Relaxed structures: La9In3O2

In La9In3O2, one In atom in 6 (site 2 of 2) was replaced by Sc, Ge or Sn. All runs used one cell of 28 atoms, in which the atoms and the lattice relaxed.

La9In3O2 (P-3m1), relaxed in HSE06:
{"group": "P-3m1", "cell": {"a": 7.234, "c": 8.896}, "sites": [["In", "1a", 0, 0, 0], ["In", "2d", "1/3", "2/3", 0.3332], ["La", "3e", 0, 0.5, 0], ["La", "6i", 0.1704, 0.3407, 0.6701], ["O", "2d", "1/3", "2/3", 0.8435]]}

Sc substituting for In (site 2 of 2) in La9In3O2 (P-3m1), 1 in 6, relaxed in r2SCAN:
28
Lattice="7.2403 0 0 -3.6202 6.2703 0 0 0 17.884" pbc="T T T"
O 0 4.18 1.352
La 0 2.132 2.925
In 3.62 2.09 2.922
La -1.774 5.205 2.925
La 1.774 5.205 2.925
Sc 0 4.18 5.92
La 1.854 1.07 6.002
La 5.386 1.07 6.002
La 3.62 4.129 6.002
O 3.62 2.09 7.588
In 0 0 9.002
La -1.803 3.14 8.976
La 1.803 3.14 8.976
La 0 6.262 8.976
O 0 4.18 10.404
La 0 2.126 11.926
In 3.62 2.09 11.944
La -1.779 5.207 11.926
La 1.779 5.207 11.926
La 1.842 1.063 14.918
La 5.399 1.063 14.918
La 3.62 4.144 14.918
In 0 4.18 14.893
O 3.62 2.09 16.456
In 0 0 17.852
La 3.62 0.003 17.857
La 1.813 3.134 17.857
La 5.427 3.134 17.857

Sc substituting for In (site 2 of 2) in La9In3O2 (P-3m1), 1 in 6, relaxed in PBEsol:
28
Lattice="7.1224 0 0 -3.5612 6.1682 0 0 0 17.5028" pbc="T T T"
O 0 4.112 1.354
La 0 2.083 2.866
In 3.561 2.056 2.87
La -1.757 5.126 2.866
La 1.757 5.126 2.866
Sc 0 4.112 5.8
La 1.812 1.046 5.87
La 5.31 1.046 5.87
La 3.561 4.076 5.87
O 3.561 2.056 7.392
In 0 0 8.805
La -1.777 3.086 8.784
La 1.777 3.086 8.784
La 0 6.164 8.784
O 0 4.112 10.198
La 0 2.08 11.677
In 3.561 2.056 11.677
La -1.76 5.128 11.677
La 1.76 5.128 11.677
La 1.803 1.041 14.596
La 5.319 1.041 14.596
In 0 4.112 14.576
La 3.561 4.086 14.596
O 3.561 2.056 16.082
In 0 0 17.481
La 3.561 0.002 17.478
La 1.783 3.083 17.478
La 5.34 3.083 17.478

Sc substituting for In (site 2 of 2) in La9In3O2 (P-3m1), 1 in 6, relaxed in HSE06:
28
Lattice="7.2472 0 0 -3.6236 6.2762 0 0 0 17.9402" pbc="T T T"
O 0 4.184 1.344
La 0 2.147 2.925
In 3.624 2.092 2.932
La -1.764 5.203 2.925
La 1.764 5.203 2.925
Sc 0 4.184 5.927
La 1.865 1.077 6.033
La 5.382 1.077 6.033
La 3.624 4.122 6.033
O 3.624 2.092 7.623
In 0 0 9.034
La -1.804 3.143 9.004
La 1.804 3.143 9.004
La 0 6.267 9.004
O 0 4.184 10.418
La 0 2.142 11.952
In 3.624 2.092 11.981
La -1.768 5.205 11.952
La 1.768 5.205 11.952
In 0 4.184 14.945
La 1.855 1.071 14.975
La 5.392 1.071 14.975
La 3.624 4.134 14.975
O 3.624 2.092 16.521
In 0 0 17.906
La 3.624 0.006 17.915
La 1.817 3.135 17.915
La 5.43 3.135 17.915

Ge substituting for In (site 2 of 2) in La9In3O2 (P-3m1), 1 in 6, relaxed in r2SCAN:
28
Lattice="7.192 0 0 -3.596 6.2285 0 0 0 17.6738" pbc="T T T"
In 0 0 0.029
La -1.797 3.115 0.027
La 1.797 3.115 0.027
La 0 6.227 0.027
O 0 4.152 1.422
In 3.596 2.076 2.95
La 0 2.147 3.032
La -1.736 5.155 3.032
La 1.736 5.155 3.032
La 1.826 1.055 5.883
La 5.366 1.055 5.883
La 3.596 4.119 5.883
Ge 0 4.152 5.897
O 3.596 2.076 7.423
In 0 0 8.816
La -1.777 3.126 8.763
La 1.777 3.126 8.763
La 0 6.205 8.763
O 0 4.152 10.193
La 0 2.111 11.742
La -1.768 5.173 11.742
La 1.768 5.173 11.742
In 3.596 2.076 11.75
La 1.829 1.056 14.745
La 5.363 1.056 14.745
La 3.596 4.117 14.745
In 0 4.152 14.727
O 3.596 2.076 16.301

Ge substituting for In (site 2 of 2) in La9In3O2 (P-3m1), 1 in 6, relaxed in PBEsol:
28
Lattice="7.0818 0 0 -3.5409 6.133 0 0 0 17.3217" pbc="T T T"
In 0 0 0.032
La -1.768 3.068 0.024
La 1.768 3.068 0.024
La 0 6.13 0.024
O 0 4.089 1.426
In 3.541 2.044 2.896
La 0 2.107 2.975
La -1.717 5.08 2.975
La 1.717 5.08 2.975
La 1.785 1.031 5.765
La 5.297 1.031 5.765
Ge 0 4.089 5.777
La 3.541 4.072 5.765
O 3.541 2.044 7.234
In 0 0 8.64
La -1.749 3.079 8.588
La 1.749 3.079 8.588
La 0 6.109 8.588
O 0 4.089 10.019
In 3.541 2.044 11.518
La 0 2.067 11.51
La -1.751 5.1 11.51
La 1.751 5.1 11.51
In 0 4.089 14.432
La 1.789 1.033 14.452
La 5.292 1.033 14.452
La 3.541 4.067 14.452
O 3.541 2.044 15.947

Ge substituting for In (site 2 of 2) in La9In3O2 (P-3m1), 1 in 6, relaxed in HSE06:
28
Lattice="7.1871 0 0 -3.5936 6.2242 0 0 0 17.7776" pbc="T T T"
In 0 0 0.024
La 3.594 0 0.03
La -1.797 3.112 0.03
La 1.797 3.112 0.03
O 0 4.149 1.403
In 3.594 2.075 2.959
La 0 2.156 3.034
La -1.727 5.146 3.034
La 1.727 5.146 3.034
La 1.841 1.063 5.928
La 5.346 1.063 5.928
Ge 0 4.149 5.939
La 3.594 4.098 5.928
O 3.594 2.075 7.499
La -1.777 3.123 8.818
La 1.777 3.123 8.818
La 0 6.202 8.818
In 0 0 8.869
O 0 4.149 10.23
La 0 2.126 11.805
In 3.594 2.075 11.818
La -1.753 5.161 11.805
La 1.752 5.161 11.805
La 1.842 1.063 14.835
La 5.345 1.063 14.835
In 0 4.149 14.82
La 3.594 4.098 14.835
O 3.594 2.075 16.422

Sn substituting for In (site 2 of 2) in La9In3O2 (P-3m1), 1 in 6, relaxed in r2SCAN:
28
Lattice="7.2168 0 0 -3.6084 6.2499 0 0 0 17.7609" pbc="T T T"
In 0 0 0.002
La 3.608 0 0.002
La -1.804 3.125 0.002
La 1.804 3.125 0.002
O 0 4.167 1.385
In 3.608 2.083 2.949
La 0 2.134 2.973
La -1.761 5.183 2.973
La 1.761 5.183 2.973
La 1.838 1.061 5.928
La 5.379 1.061 5.928
La 3.608 4.128 5.928
Sn 0 4.167 5.927
O 3.608 2.083 7.497
In 0 0 8.879
La -1.799 3.128 8.867
La 1.799 3.128 8.867
La 0 6.244 8.867
O 0 4.167 10.277
La 0 2.117 11.819
In 3.608 2.083 11.837
La -1.775 5.191 11.819
La 1.775 5.191 11.819
La 1.835 1.059 14.817
La 5.382 1.059 14.817
La 3.608 4.131 14.817
In 0 4.167 14.796
O 3.608 2.083 16.363

Sn substituting for In (site 2 of 2) in La9In3O2 (P-3m1), 1 in 6, relaxed in PBEsol:
28
Lattice="7.1055 0 0 -3.5527 6.1535 0 0 0 17.4114" pbc="T T T"
In 0 0 0.003
La -1.776 3.077 0.001
La 1.776 3.077 0.001
La 0 6.153 0.001
O 0 4.102 1.392
La 0 2.09 2.915
In 3.553 2.051 2.897
La -1.743 5.109 2.915
La 1.743 5.109 2.915
La 1.797 1.038 5.811
La 5.308 1.038 5.811
Sn 0 4.102 5.808
La 3.553 4.078 5.811
O 3.553 2.051 7.311
In 0 0 8.703
La -1.77 3.08 8.692
La 1.77 3.08 8.692
La 0 6.147 8.692
O 0 4.102 10.102
La 0 2.073 11.588
In 3.553 2.051 11.607
La -1.757 5.117 11.588
La 1.757 5.117 11.588
La 1.796 1.037 14.525
La 5.309 1.037 14.525
In 0 4.102 14.505
La 3.553 4.08 14.525
O 3.553 2.051 16.014

Sn substituting for In (site 2 of 2) in La9In3O2 (P-3m1), 1 in 6, relaxed in HSE06:
28
Lattice="7.211 0 0 -3.6055 6.2449 0 0 0 17.8481" pbc="T T T"
In 0 0 -0.001
La 3.605 0.001 0.006
La 1.804 3.122 0.006
La 5.407 3.122 0.006
O 0 4.163 1.371
La 0 2.146 2.985
In 3.605 2.082 2.956
La -1.747 5.172 2.985
La 1.747 5.172 2.985
La 1.85 1.068 5.965
La 5.361 1.068 5.965
La 3.605 4.109 5.965
Sn 0 4.163 5.959
O 3.605 2.082 7.557
In 0 0 8.923
La -1.796 3.126 8.907
La 1.796 3.126 8.907
La 0 6.237 8.907
O 0 4.163 10.302
La 0 2.132 11.869
In 3.605 2.082 11.89
La -1.759 5.179 11.869
La 1.759 5.179 11.869
La 1.848 1.067 14.894
La 5.363 1.067 14.894
La 3.605 4.111 14.894
In 0 4.163 14.872
O 3.605 2.082 16.469
